Orthorhombic HfFeGe2 from first principles

The starting structure is that of HfFeSi2 (Immm), with Si replaced by Ge.

VASP relaxed the atoms and the lattice in PBE, with PBE PAW potentials (Fe_pv, Ge_d, Hf_pv), a 520 eV cutoff, Gaussian smearing of 0.1 eV and 5×5×5 k-points along the computed cell's own vectors. The spins are collinear and spin–orbit coupling is left out, so no moment has an orbital part. An atom's moment is the part within a sphere round it, so the atoms' moments needn't add up to the cell's. In a test, such moments on V to Ni lay typically 0.2 to 0.4 μB from measured ordered moments. In a test, a search of spin orders like the one below ended with antiparallel spins for three in four known antiferromagnets, and with parallel ones for seven in eight ferromagnets.

Computing times, on virtual CPUs of a shared Intel Xeon server
Method | k-points | Work | Runs | Total CPU time
PBE (VASP) | 5×5×5 | 1 cell of 24 atoms, relaxed | 5 | 15 h
A total includes any relaxation, mostly from another method's geometry, and further runs for band edges, spin states, other properties or references, whose cells and meshes can differ.

The PBE formation energy is against the pure elements, each relaxed by the same method, and has no fitted corrections. In a test on known compounds, such values lay typically 0.05 eV per atom from measured enthalpies, and over 0.18 in one case of ten. It doesn't show whether the crystal is stable against other compounds.

The crystal is orthorhombic (Immm). Its 24-atom cell in extended XYZ format, in Å:
24
Lattice="-5.2668 0 0 0 7.9758 0 2.6334 -3.9879 -8.7766" pbc="T T T"
Fe 0 1.97 0
Fe 1.317 -1.994 -4.388
Fe -1.317 1.994 -4.388
Fe 1.317 1.994 -4.388
Fe 0 6.006 0
Fe -1.317 -1.994 -4.388
Ge -2.633 2.744 -6.372
Ge 0 1.244 -2.404
Ge 0 6.732 -2.404
Ge -2.633 -2.744 -6.372
Ge 0 3.988 -5.247
Ge -2.633 0 -3.53
Ge -1.384 0 0
Ge -3.883 0 0
Ge -3.915 3.988 0
Ge 0 0 -5.169
Ge -1.352 3.988 0
Ge -2.633 3.988 -3.608
Hf 0 -1.933 -7.109
Hf -2.633 5.921 -1.667
Hf -2.633 2.055 -1.667
Hf 0 1.933 -7.109
Hf -2.633 0 -6.296
Hf 0 3.988 -2.481

Spin moments in μB, in the same order of atoms:
PBE: 0.84 1.27 1.27 1.27 0.84 1.27 −0.04 −0.04 −0.04 −0.04 −0.03 −0.03 −0.01 −0.01 −0.01 −0.04 −0.01 −0.04 0.04 0.04 0.04 0.04 −0.03 −0.03

Property | Method and value
Net spin moment of the 24-atom cell | PBE gives 6.45 μB
Formation energy | PBE gives −0.448 eV/atom
Volume | PBE gives 15.36 Å³ per atom

In PBE the state given has parallel spins, and no gap or one of under 0.1 eV. Its spins started with sizes of 3 μB on Fe. The crystal was first relaxed from a start with parallel spins, and two other patterns of signs were then tried at that geometry. The first state is the one given. The nearest other had antiparallel spins that don't cancel, with a net moment of 2.15 μB for this cell, and lay within 1 meV per atom of Fe of it, above or below. So small a difference leaves the true order open. The relaxation kept the symmetry of the atoms and their starting spins. Any distortions of under 0.02 Å were then averaged out.